Relaxed structures: Nb4S5Se3

The amount of Cl in Nb4S5Se3 was varied, by putting it in place of one S atom (site 4 of 5) in cells of 36 and 12 atoms. In each cell the atoms and the lattice relaxed.

Nb4S5Se3 (P3m1), relaxed in r2SCAN+D3(BJ) (VASP):
{"group": "P3m1", "cell": {"a": 3.376, "c": 24.898}, "sites": [["Nb", "1a", 0, 0, 0.3784], ["Nb", "1a", 0, 0, 0.8734], ["Nb", "1c", "2/3", "1/3", 0.1238], ["Nb", "1c", "2/3", "1/3", 0.6215], ["S", "1a", 0, 0, 0.0634], ["S", "1a", 0, 0, 0.56], ["S", "1a", 0, 0, 0.6834], ["S", "1c", "2/3", "1/3", 0.3165], ["S", "1c", "2/3", "1/3", 0.4399], ["Se", "1a", 0, 0, 0.1927], ["Se", "1c", "2/3", "1/3", 0.8056], ["Se", "1c", "2/3", "1/3", 0.9414]]}

Cl substituting for S (site 4 of 5) in Nb4S5Se3 (P3m1), 6.67% Cl, relaxed in r2SCAN+D3(BJ) (VASP):
{"group": "P31m", "cell": {"a": 5.846, "c": 24.96}, "sites": [["Cl", "1a", 0, 0, 0.5576], ["Nb", "1a", 0, 0, 0.3775], ["Nb", "1a", 0, 0, 0.874], ["Nb", "2b", "1/3", "2/3", 0.3774], ["Nb", "2b", "1/3", "2/3", 0.8739], ["Nb", "3c", 0, 0.6601, 0.623], ["Nb", "3c", 0, 0.6667, 0.1237], ["S", "1a", 0, 0, 0.0634], ["S", "1a", 0, 0, 0.6815], ["S", "2b", "1/3", "2/3", 0.0634], ["S", "2b", "1/3", "2/3", 0.5613], ["S", "2b", "1/3", "2/3", 0.6845], ["S", "3c", 0, 0.6663, 0.439], ["S", "3c", 0, 0.6668, 0.3158], ["Se", "1a", 0, 0, 0.1924], ["Se", "2b", "1/3", "2/3", 0.1924], ["Se", "3c", 0, 0.6666, 0.9416], ["Se", "3c", 0, 0.6667, 0.8062]]}

Cl substituting for S (site 4 of 5) in Nb4S5Se3 (P3m1), 6.67% Cl, relaxed in PBE+D3(BJ) (VASP):
{"group": "P31m", "cell": {"a": 5.79, "c": 24.433}, "sites": [["Cl", "1a", 0, 0, 0.5565], ["Nb", "1a", 0, 0, 0.3771], ["Nb", "1a", 0, 0, 0.8741], ["Nb", "2b", "1/3", "2/3", 0.3769], ["Nb", "2b", "1/3", "2/3", 0.8741], ["Nb", "3c", 0, 0.6611, 0.6231], ["Nb", "3c", 0, 0.6667, 0.1237], ["S", "1a", 0, 0, 0.0614], ["S", "1a", 0, 0, 0.6841], ["S", "2b", "1/3", "2/3", 0.0614], ["S", "2b", "1/3", "2/3", 0.5595], ["S", "2b", "1/3", "2/3", 0.6865], ["S", "3c", 0, 0.666, 0.4404], ["S", "3c", 0, 0.6669, 0.3135], ["Se", "1a", 0, 0, 0.1947], ["Se", "2b", "1/3", "2/3", 0.1947], ["Se", "3c", 0, 0.6666, 0.9442], ["Se", "3c", 0, 0.6667, 0.8039]]}

Cl substituting for S (site 4 of 5) in Nb4S5Se3 (P3m1), 20% Cl, relaxed in r2SCAN+D3(BJ) (VASP):
12
Lattice="3.3638 0 0 -1.6819 2.9131 0 0 0 24.9855" pbc="T T T"
S 0 0 1.578
Nb 1.682 0.971 3.087
Se 0 0 4.806
S 1.682 0.971 7.885
Nb 0 0 9.417
S 1.682 0.971 10.964
Cl 0 0 13.943
Nb 1.682 0.971 15.584
S 0 0 17.097
Se 1.682 0.971 20.156
Nb 0 0 21.853
Se 1.682 0.971 23.544

Cl substituting for S (site 4 of 5) in Nb4S5Se3 (P3m1), 20% Cl, relaxed in PBE+D3(BJ) (VASP):
12
Lattice="3.3329 0 0 -1.6664 2.8863 0 0 0 24.547" pbc="T T T"
S 0 0 1.505
Nb 1.666 0.962 3.031
Se 0 0 4.77
S 1.666 0.962 7.678
Nb 0 0 9.225
S 1.666 0.962 10.785
Cl 0 0 13.681
Nb 1.666 0.962 15.321
S 0 0 16.852
Se 1.666 0.962 19.76
Nb 0 0 21.48
Se 1.666 0.962 23.194
